Computed properties of PbSi3Ge8 (P1)

PbSi3Ge8 was modelled from SnGe2 (Imm2; itself made from Ge by substitution) by replacing Sn by Pb, then replacing 75% of the Pb by Si in an ordered pattern.

Structure relaxed by r2SCAN in a DFT program. Relaxed separately: the hybrid HSE06 and PBEsol.

Computing times, on virtual CPUs of a shared AMD EPYC server
Method | k-points | One run
r2SCAN | 5×5×4 | 4.9 min on 1 CPU
PBEsol | 5×5×4 | 3.2 min on 1 CPU
HSE06 | 5×5×4 | 3.6 min on 12 CPUs
One run is the wall time to compute the 12-atom cell from scratch, at fixed geometry with those k-points, plus any analysis of its bands, orbitals and charges, which differs between methods.

Spin-orbit coupling is left out of the properties listed below, though the crystal holds Pb.

data_PbSi3Ge8
_symmetry_space_group_name_H-M 'P1'
_symmetry_Int_Tables_number 1
_cell_length_a 6.989
_cell_length_b 6.99
_cell_length_c 6.991
_cell_angle_alpha 80.44
_cell_angle_beta 60.02
_cell_angle_gamma 70.58
loop_
_atom_site_label
_atom_site_fract_x
_atom_site_fract_y
_atom_site_fract_z
Ge1 0.6664 0.5089 0.6931
Ge2 0.1719 0.0044 0.6593
Ge3 0.8788 0.8743 0.9927
Ge4 0.3741 0.375 0.0029
Ge5 0.304 0.512 0.3382
Ge6 0.8396 0.9729 0.3389
Ge7 0.0237 0.5031 0.9683
Ge8 0.4943 0.9987 0.0026
Si1 0.0439 0.3757 0.6623
Si2 0.539 0.8739 0.6733
Pb1 0.7082 0.3761 0.3339
Si3 0.206 0.8749 0.3346

Property | Method and value
Band gap (eV) | r2SCAN gives 0.36, HSE06 gives 0.66, PBEsol gives 0.06
Formation energy (eV/atom) | r2SCAN gives 0.077, HSE06 gives 0.086, PBEsol gives 0.084
Volume per atom (Å³) | r2SCAN gives 23.25, HSE06 gives 23.30, PBEsol gives 23.19
Bulk modulus (GPa) | PBEsol gives 66

In r2SCAN the gap is nearly direct in this ordered cell.

At 0 K, r2SCAN finds no imaginary vibration at the zone centre. In r2SCAN it is unstable against its elements.